Crystal record: FeCoPdRh (Pmmm)

FeCoPdRh was modelled from FeCoPdNi (Pmmm; itself made from Ni3Fe by substitution) by replacing Ni by Rh.

We optimised the atoms and lattice with plane-wave PBEsol in Quantum ESPRESSO, keeping the symmetry. We then ran LAK (VASP) and all-electron LDA (FLEUR) on the result. For comparison we relaxed it with the machine-learned potential PET-OMat-S.

Computing times, on virtual CPUs of a shared server
Method | k-points | One run
PBEsol (Quantum ESPRESSO) | 10×10×10 | 4.2 min on 8 CPUs
LDA (FLEUR) | 10×10×10 | not given
LAK (VASP) | 10×10×10 | not given
PET-OMat-S | n/a | under 1 s on 1 CPU
One run is the wall time to compute the 4-atom cell from scratch, at fixed geometry with those k-points, plus any analysis of its bands, orbitals and charges, which differs between methods.

The density of states is a broadened average over interpolated bands, and can be 20% or more from the value at the Fermi level itself. The Fermi velocity is from interpolated bands, which at times puts it 10 to 20% too low. The spins were started parallel, and another order may lie lower.

The crystal is orthorhombic, Pmmm (No. 47), with a = 3.612 Å, b = 3.751 Å, c = 3.760 Å. Its sites are Fe 1a (0, 0, 0); Co 1g (0, 1/2, 1/2); Rh 1f (1/2, 1/2, 0); Pd 1d (1/2, 0, 1/2).

At 0 K, PET-OMat-S finds it unstable, with imaginary vibration in a supercell of 32 atoms (down to 28i cm⁻¹). In PBEsol it is unstable against its elements.

Property | PBEsol | PET-OMat-S | LAK | LDA
Formation energy (eV/atom) | 0.024 | 0.009 | n/a | n/a
Spin moment per atom (μB) | 1.44 | n/a | 1.59 | 1.29
Volume per atom (Å³) | 12.74 | 13.29 | n/a | n/a
Bulk modulus (GPa) | n/a | 148 | n/a | n/a
Density of states at E_F (states/eV per atom) | 1.02 | n/a | 0.55 | 1.18
Mean Fermi velocity (10⁵ m/s) | 3.2 | n/a | 5.1 | 2.9

It has no band gap in PBEsol, and the states at the Fermi level are mainly Co d and Rh d.